Crystal record: SrCuAs2 (P4/nmm)

SrCuAs2 was built from SrNiAs2 (P4/nmm) by replacing Ni by Cu.

Structure relaxed by r2SCAN in a DFT program. Relaxed separately: the hybrid HSE06, PBEsol and the machine-learned potential MACE-MPA-0.

Computing times, on virtual CPUs of a shared AMD EPYC server
Method | k-points | One run
r2SCAN | 9×9×4 | 59 s on 1 CPU
PBEsol | 9×9×4 | 43 s on 1 CPU
r2SCAN+rVV10 | 9×9×4 | 36 s on 1 CPU
HSE06 | 7×7×3 | 55 s on 4 CPUs
MACE-MPA-0 | n/a | under 1 s on 1 CPU
One run is the wall time to compute the 8-atom cell from scratch, at fixed geometry with those k-points, plus any analysis of its bands, orbitals and charges, which differs between methods.

A machine-learned potential finds that this structure, once disturbed, distorts and gains at least 23 meV per atom. HSE06 tends to make a metal's bands too wide and its moments too large, so a GGA is often nearer to measurement. The density of states is a broadened average over interpolated bands, and can be 20% or more from the value at the Fermi level itself.

Method | Formation energy (eV/atom) | Volume per atom (Å³) | Density of states at E_F (states/eV per atom)
r2SCAN | −0.674 | 21.68 | 0.59
HSE06 | −0.608 | 21.73 | 0.43
PBEsol | −0.587 | 20.97 | 0.59
MACE-MPA-0 | −0.581 | 22.19 | n/a

It has no band gap in r2SCAN, and the states at the Fermi level are mainly As p. It has none in HSE06 either.

At 0 K, PBEsol finds it unstable, with imaginary vibration at the zone centre (down to 214i cm⁻¹).

The crystal is tetragonal (P4/nmm). Its primitive cell in JSON:
{"lattice_angstrom": [[3.936, 0.0, 0.0], [0.0, 3.936, 0.0], [0.0, 0.0, 11.1959]], "species": ["Cu", "Cu", "As", "As", "As", "As", "Sr", "Sr"], "fractional": [[0.0, 0.0, 0.0], [0.5, 0.5, 0.0], [0.0, 0.0, 0.5], [0.5, 0.5, 0.5], [0.5, 0.0, 0.87], [0.0, 0.5, 0.13], [0.5, 0.0, 0.2647], [0.0, 0.5, 0.7353]]}